Relaxed structures: WC

In strained WC, one C atom in 18 was replaced by B, O or F. All runs used one cell of 36 atoms, in which the atoms and the lattice normal to the strained plane relaxed.

B substituting for C in WC (P-6m2), under -1.5% of biaxial strain in the (0001) plane, 1 in 18, relaxed in PBEsol (VASP):
{"group": "R3m", "cell": {"a": 8.573, "c": 17.132}, "sites": [["B", "3a", 0, 0, 0.6944], ["C", "3a", 0, 0, 0.0279], ["C", "3a", 0, 0, 0.1943], ["C", "3a", 0, 0, 0.361], ["C", "3a", 0, 0, 0.5276], ["C", "3a", 0, 0, 0.8614], ["C", "18c", 0.0003, 0.3335, 0.3611], ["C", "18c", 0.0005, 0.3335, 0.8611], ["W", "9b", 0.2215, 0.4429, 0.2771], ["W", "9b", 0.2216, 0.4432, 0.445], ["W", "9b", 0.2221, 0.4441, 0.7778], ["W", "9b", 0.2222, 0.4444, 0.6113], ["W", "9b", 0.2222, 0.1111, 0.2778], ["W", "9b", 0.2222, 0.1111, 0.4442]]}

O substituting for C in WC (P-6m2), under -1.5% of biaxial strain in the (0001) plane, 1 in 18, relaxed in PBEsol (VASP):
{"group": "R3m", "cell": {"a": 8.573, "c": 17.089}, "sites": [["C", "3a", 0, 0, 0.0277], ["C", "3a", 0, 0, 0.1943], ["C", "3a", 0, 0, 0.3611], ["C", "3a", 0, 0, 0.5282], ["C", "3a", 0, 0, 0.8607], ["C", "18c", 0.0008, 0.3336, 0.1944], ["C", "18c", 0.0013, 0.3337, 0.3611], ["O", "3a", 0, 0, 0.6945], ["W", "9b", 0.221, 0.442, 0.4457], ["W", "9b", 0.2212, 0.4425, 0.2766], ["W", "9b", 0.222, 0.444, 0.6113], ["W", "9b", 0.222, 0.111, 0.4443], ["W", "9b", 0.2221, 0.4442, 0.7777], ["W", "9b", 0.2222, 0.1111, 0.2778]]}

F substituting for C in WC (P-6m2), under -1.5% of biaxial strain in the (0001) plane, 1 in 18, relaxed in PBEsol (VASP):
{"group": "R3m", "cell": {"a": 8.573, "c": 17.191}, "sites": [["C", "3a", 0, 0, 0.0278], ["C", "3a", 0, 0, 0.1941], ["C", "3a", 0, 0, 0.3611], ["C", "3a", 0, 0, 0.5286], ["C", "3a", 0, 0, 0.8606], ["C", "18c", 0.0005, 0.3345, 0.8611], ["C", "18c", 0.0033, 0.3346, 0.3611], ["F", "3a", 0, 0, 0.6933], ["W", "9b", 0.2189, 0.4379, 0.4478], ["W", "9b", 0.2191, 0.4381, 0.2745], ["W", "9b", 0.2217, 0.1109, 0.4439], ["W", "9b", 0.2219, 0.1109, 0.2781], ["W", "9b", 0.2219, 0.4438, 0.7776], ["W", "9b", 0.2219, 0.4438, 0.6117]]}
